Hexagonal K3FeNi2F9 from first principles

The starting structure is that of CsFeF3 (P63/mmc), with the Fe on one of its sites replaced by Ni, and Cs replaced by K.

Method
VASP relaxed the atoms and the lattice in PBE+U, with PBE PAW potentials (F, K_sv, Fe_pv, Ni_pv), a 520 eV cutoff, Gaussian smearing of 0.05 eV, U = 5.3 eV on Fe d, U = 6.2 eV on Ni d and 5×5×2 k-points along the computed cell's own vectors. r2SCAN was run once at that geometry, with no U, from the same starting spins. The spins are collinear and spin–orbit coupling is left out, so no moment has an orbital part. An atom's moment is the part within a sphere round it, so the atoms' moments needn't add up to the cell's. In a test, such moments on V to Ni lay typically 0.2 to 0.4 μB from measured ordered moments. In a test, a search of spin orders like the one below ended with antiparallel spins for three in four known antiferromagnets, and with parallel ones for seven in eight ferromagnets.

Computing times, on virtual CPUs of a shared Intel Xeon server
Method | k-points | Work | Runs | Total CPU time
PBE+U (VASP) | 5×5×2 | 1 cell of 30 atoms, relaxed | 7 | 11 h
r2SCAN (VASP) | 5×5×2 | 1 cell of 30 atoms, fixed geometry | 1 | 2.6 h
A total includes any relaxation, mostly from another method's geometry, and further runs for band edges, spin states, other properties or references, whose cells and meshes can differ.

The PBE+U formation energy is against the pure elements, each relaxed by the same method but with no U on Fe or Ni. It includes the fitted corrections of Wang et al. (2021) that the Materials Project uses: −0.462 eV for each F, −2.256 eV for each Fe and −2.541 eV for each Ni. In a test on known compounds, such values lay typically 0.05 eV per atom from measured enthalpies, and over 0.18 in one case of ten. It doesn't show whether the crystal is stable against other compounds.

Results
Property | Method and value
Net spin moment of the 30-atom cell | PBE+U gives 0.00 μB, r2SCAN gives 0.00 μB
Formation energy | PBE+U gives −2.708 eV/atom
Volume | PBE+U gives 14.43 Å³ per atom

In PBE+U the state given has antiparallel spins that cancel, and a gap at the computed k-points. Its spins started with sizes of 5 μB on Fe and 3 μB on Ni. The crystal was first relaxed from a start with parallel spins, and two other patterns of signs were then tried at that geometry. The lower lay 24 meV per atom of Fe or Ni below the first state, so it was relaxed in its turn and is the one given. The first had parallel spins, with a net moment of 16.00 μB for this cell. An order that wasn't tried may lie lower. The relaxation kept the symmetry of the atoms and their starting spins. Any distortions of under 0.02 Å were then averaged out.

Structure
The crystal is hexagonal (P63/mmc). Its 30-atom cell in POSCAR format:
K3FeNi2F9
1.0
5.8941 0 0
-2.947 5.1044 0
0 0 14.3851
F K Fe Ni
18 6 2 4
Direct
0.169 0.831 0.5809
0.169 0.338 0.9191
0.662 0.831 0.9191
0.169 0.831 0.9191
0.831 0.169 0.4191
0.338 0.169 0.0809
0.0287 0.5143 0.75
0.5143 0.0287 0.25
0.5143 0.4857 0.25
0.4857 0.5143 0.75
0.4857 0.9713 0.75
0.9713 0.4857 0.25
0.662 0.831 0.5809
0.831 0.662 0.0809
0.831 0.169 0.0809
0.338 0.169 0.4191
0.169 0.338 0.5809
0.831 0.662 0.4191
0 0 0.75
0 0 0.25
0.6667 0.3333 0.5976
0.3333 0.6667 0.0976
0.3333 0.6667 0.4024
0.6667 0.3333 0.9024
0 0 0.5
0 0 0
0.6667 0.3333 0.1563
0.3333 0.6667 0.6563
0.3333 0.6667 0.8437
0.6667 0.3333 0.3437

Spin moments in μB, in the same order of atoms:
PBE+U: 0.00 0.00 0.00 0.00 0.00 0.00 0.00 0.00 0.00 0.00 0.00 0.00 0.00 0.00 0.00 0.00 0.00 0.00 0.00 0.00 0.00 0.00 0.00 0.00 3.76 −3.76 1.82 −1.82 1.82 −1.82
r2SCAN: 0.00 0.00 0.00 0.00 0.00 0.00 0.00 0.00 0.00 0.00 0.00 0.00 0.00 0.00 0.00 0.00 0.00 0.00 0.00 0.00 0.00 0.00 0.00 0.00 3.65 −3.65 1.73 −1.73 1.73 −1.73